Relaxed structures: PtPd2Al

In PtPd2Al, one Al atom in 8 was replaced by Ni, Sn or Pb. All runs used one cell of 32 atoms, in which the atoms and the lattice relaxed.

PtPd2Al (Fmmm), relaxed in HSE06:
{"group": "Fmmm", "cell": {"a": 7.503, "b": 7.718, "c": 8.07}, "sites": [["Al", "8i", 0, 0, 0.247], ["Pd", "8f", 0.25, 0.25, 0.25], ["Pd", "8h", 0, 0.195, 0], ["Pt", "8g", 0.1938, 0, 0.5]]}

Ni substituting for Al in PtPd2Al (Fmmm), 1 in 8, spin-polarized, relaxed in r2SCAN:
{"group": "Imm2", "cell": {"a": 7.696, "b": 15.1, "c": 8.04}, "sites": [["Al", "2a", 0, 0, 0.2518], ["Al", "2b", 0, 0.5, 0.2509], ["Al", "2b", 0, 0.5, 0.7466], ["Al", "4d", 0, 0.2487, 0.7518], ["Al", "4d", 0, 0.2504, 0.2498], ["Ni", "2a", 0, 0, 0.748], ["Pd", "4c", 0.1994, 0.5, 0.4991], ["Pd", "4c", 0.1996, 0, 0.4985], ["Pd", "8e", 0.1977, 0.25, 0.0001], ["Pd", "8e", 0.2476, 0.3744, 0.25], ["Pd", "8e", 0.2491, 0.1253, 0.25], ["Pt", "4d", 0, 0.0988, 0.0005], ["Pt", "4d", 0, 0.15, 0.5016], ["Pt", "4d", 0, 0.3489, 0.5019], ["Pt", "4d", 0, 0.4011, 0.9979]]}

Ni substituting for Al in PtPd2Al (Fmmm), 1 in 8, spin-polarized, relaxed in PBEsol:
{"group": "Imm2", "cell": {"a": 7.605, "b": 15.181, "c": 7.944}, "sites": [["Al", "2a", 0, 0, 0.2497], ["Al", "2b", 0, 0.5, 0.2502], ["Al", "2b", 0, 0.5, 0.7495], ["Al", "4d", 0, 0.2493, 0.7498], ["Al", "4d", 0, 0.2502, 0.2508], ["Ni", "2a", 0, 0, 0.7506], ["Pd", "4c", 0.205, 0, 0.4981], ["Pd", "4c", 0.2057, 0.5, 0.4999], ["Pd", "8e", 0.204, 0.2502, 0.0003], ["Pd", "8e", 0.2496, 0.1254, 0.2498], ["Pd", "8e", 0.2497, 0.1245, 0.7503], ["Pt", "4d", 0, 0.1026, 0.9999], ["Pt", "4d", 0, 0.1464, 0.5012], ["Pt", "4d", 0, 0.3526, 0.5002], ["Pt", "4d", 0, 0.3975, 0.9991]]}

Sn substituting for Al in PtPd2Al (Fmmm), 1 in 8, relaxed in r2SCAN:
{"group": "Imm2", "cell": {"a": 7.722, "b": 15.314, "c": 8.032}, "sites": [["Al", "2a", 0, 0, 0.7477], ["Al", "2b", 0, 0.5, 0.2453], ["Al", "2b", 0, 0.5, 0.7479], ["Al", "4d", 0, 0.249, 0.7536], ["Al", "4d", 0, 0.2498, 0.2528], ["Pd", "4c", 0.1981, 0.5, 0.4972], ["Pd", "4c", 0.2065, 0, 0.5087], ["Pd", "8e", 0.2009, 0.2507, 0.0005], ["Pd", "8e", 0.2433, 0.3735, 0.2503], ["Pd", "8e", 0.2496, 0.3731, 0.7494], ["Pt", "4d", 0, 0.1041, 0.9861], ["Pt", "4d", 0, 0.1499, 0.5058], ["Pt", "4d", 0, 0.3495, 0.5042], ["Pt", "4d", 0, 0.3987, 0.9964], ["Sn", "2a", 0, 0, 0.2488]]}

Sn substituting for Al in PtPd2Al (Fmmm), 1 in 8, relaxed in PBEsol:
{"group": "Imm2", "cell": {"a": 7.659, "b": 15.328, "c": 7.948}, "sites": [["Al", "2a", 0, 0, 0.2503], ["Al", "2b", 0, 0.5, 0.2503], ["Al", "2b", 0, 0.5, 0.754], ["Al", "4d", 0, 0.2494, 0.248], ["Al", "4d", 0, 0.2497, 0.7481], ["Pd", "4c", 0.2041, 0.5, 0.5027], ["Pd", "4c", 0.2121, 0, 0.4919], ["Pd", "8e", 0.207, 0.2506, 0.9998], ["Pd", "8e", 0.2452, 0.3737, 0.7498], ["Pd", "8e", 0.2485, 0.3733, 0.2505], ["Pt", "4d", 0, 0.1073, 0.0112], ["Pt", "4d", 0, 0.1469, 0.4954], ["Pt", "4d", 0, 0.3528, 0.4978], ["Pt", "4d", 0, 0.3955, 0.0019], ["Sn", "2a", 0, 0, 0.751]]}

Pb substituting for Al in PtPd2Al (Fmmm), 1 in 8, relaxed in r2SCAN:
{"group": "Imm2", "cell": {"a": 7.723, "b": 15.41, "c": 8.039}, "sites": [["Al", "2a", 0, 0, 0.7479], ["Al", "2b", 0, 0.5, 0.2416], ["Al", "2b", 0, 0.5, 0.7463], ["Al", "4d", 0, 0.249, 0.2559], ["Al", "4d", 0, 0.2491, 0.7549], ["Pb", "2a", 0, 0, 0.2466], ["Pd", "4c", 0.1991, 0.5, 0.4953], ["Pd", "4c", 0.2104, 0, 0.514], ["Pd", "8e", 0.2025, 0.2511, 0.0009], ["Pd", "8e", 0.2385, 0.3727, 0.2504], ["Pd", "8e", 0.2489, 0.3713, 0.7491], ["Pt", "4d", 0, 0.1072, 0.9781], ["Pt", "4d", 0, 0.1492, 0.5106], ["Pt", "4d", 0, 0.3503, 0.5061], ["Pt", "4d", 0, 0.3978, 0.9931]]}

Pb substituting for Al in PtPd2Al (Fmmm), 1 in 8, relaxed in PBEsol:
{"group": "Imm2", "cell": {"a": 7.67, "b": 15.418, "c": 7.942}, "sites": [["Al", "2a", 0, 0, 0.2499], ["Al", "2b", 0, 0.5, 0.2507], ["Al", "2b", 0, 0.5, 0.757], ["Al", "4d", 0, 0.2489, 0.746], ["Al", "4d", 0, 0.2495, 0.2471], ["Pb", "2a", 0, 0, 0.7523], ["Pd", "4c", 0.2055, 0.5, 0.5045], ["Pd", "4c", 0.2172, 0, 0.4873], ["Pd", "8e", 0.2099, 0.2509, 0.9996], ["Pd", "8e", 0.2416, 0.373, 0.7498], ["Pd", "8e", 0.2477, 0.3718, 0.2509], ["Pt", "4d", 0, 0.1105, 0.0176], ["Pt", "4d", 0, 0.1458, 0.4914], ["Pt", "4d", 0, 0.3539, 0.4966], ["Pt", "4d", 0, 0.3938, 0.004]]}

Pb substituting for Al in PtPd2Al (Fmmm), 1 in 8, relaxed in HSE06:
{"group": "Imm2", "cell": {"a": 7.728, "b": 15.272, "c": 8.087}, "sites": [["Al", "2a", 0, 0, 0.2559], ["Al", "2b", 0, 0.5, 0.2552], ["Al", "2b", 0, 0.5, 0.7563], ["Al", "4d", 0, 0.2487, 0.2434], ["Al", "4d", 0, 0.2494, 0.7452], ["Pb", "2a", 0, 0, 0.7523], ["Pd", "4c", 0.1959, 0.5, 0.5034], ["Pd", "4c", 0.2071, 0, 0.4869], ["Pd", "8e", 0.1986, 0.251, 0.9992], ["Pd", "8e", 0.2374, 0.3728, 0.7495], ["Pd", "8e", 0.25, 0.3713, 0.2507], ["Pt", "4d", 0, 0.1041, 0.0232], ["Pt", "4d", 0, 0.1511, 0.4894], ["Pt", "4d", 0, 0.3478, 0.4928], ["Pt", "4d", 0, 0.4002, 0.007]]}
